Relaxed structures: TaNbN2

One point defect at a time was put into TaNbN2: N vacancy (next to 3 Nb and 2 Ta); Nb vacancy (6-fold site). The perfect cell has 36 atoms. Its lattice was held, and the atoms relaxed.

TaNbN2 (P31m), relaxed in PBE (Quantum ESPRESSO):
{"group": "P31m", "cell": {"a": 5.232, "c": 5.839}, "sites": [["N", "3c", 0, 0.3906, 0.0023], ["N", "3c", 0, 0.3927, 0.4976], ["Nb", "1a", 0, 0, 0.497], ["Nb", "2b", "1/3", "2/3", 0.749], ["Ta", "1a", 0, 0, 0.0033], ["Ta", "2b", "1/3", "2/3", 0.251]]}

A neutral N vacancy (next to 3 Nb and 2 Ta) in TaNbN2 (P31m), 36-atom cell, relaxed in PBE (Quantum ESPRESSO):
35
Lattice="5.232 0 5.8389 -2.616 4.531 5.8389 -2.616 -4.531 5.8389" pbc="T T T"
Ta 0.024 0 0.03
N -1.019 -1.747 2.905
Nb 0.077 0 2.899
N -1.019 1.747 2.905
N -1.02 -1.763 5.836
Ta 0.016 0 5.839
N -1.02 1.763 5.836
N 2.06 0 5.893
Ta -0.007 -3.038 7.285
Ta -2.612 -1.516 7.3
Ta 2.614 -1.508 7.321
Ta -2.612 1.516 7.3
Ta 2.614 1.508 7.321
Ta -0.007 3.038 7.285
N -1.029 -1.83 8.741
N -3.18 0 8.737
Nb -0.027 0 8.742
N -1.029 1.83 8.741
N 1.553 -2.759 8.751
N 2.029 0 8.754
N 1.553 2.759 8.751
Nb 0 -3.031 10.237
Nb -2.609 -1.52 10.2
Nb 2.613 -1.508 10.211
Nb -2.609 1.52 10.2
Nb 2.613 1.508 10.211
Nb 0 3.031 10.237
N -3.167 0 11.628
N 1.605 -2.763 11.701
N -1.022 -1.776 11.701
Ta -0.018 0 11.697
N 2.028 0 11.695
N -1.022 1.776 11.701
N 1.605 2.763 11.701
Nb -0.033 0 14.587

A neutral Nb vacancy (6-fold site) in TaNbN2 (P31m), 36-atom cell, relaxed in PBE (Quantum ESPRESSO):
{"group": "R3", "cell": {"a": 9.062, "c": 17.517}, "sites": [["N", "9b", 0.0725, 0.2087, 0.5026], ["N", "9b", 0.0729, 0.2042, 0.1677], ["N", "9b", 0.0733, 0.2096, 0.3305], ["N", "9b", 0.0739, 0.2021, 0.8335], ["N", "9b", 0.075, 0.203, 0.6649], ["N", "9b", 0.0752, 0.2045, 0.0007], ["Nb", "3a", 0, 0, 0.0856], ["Nb", "3a", 0, 0, 0.7485], ["Nb", "9b", 0.0016, 0.6644, 0.168], ["Nb", "9b", 0.002, 0.3401, 0.0836], ["Ta", "3a", 0, 0, 0.2556], ["Ta", "3a", 0, 0, 0.5768], ["Ta", "3a", 0, 0, 0.9169], ["Ta", "9b", 0.001, 0.6639, 0.9983], ["Ta", "9b", 0.0027, 0.3358, 0.5832]]}
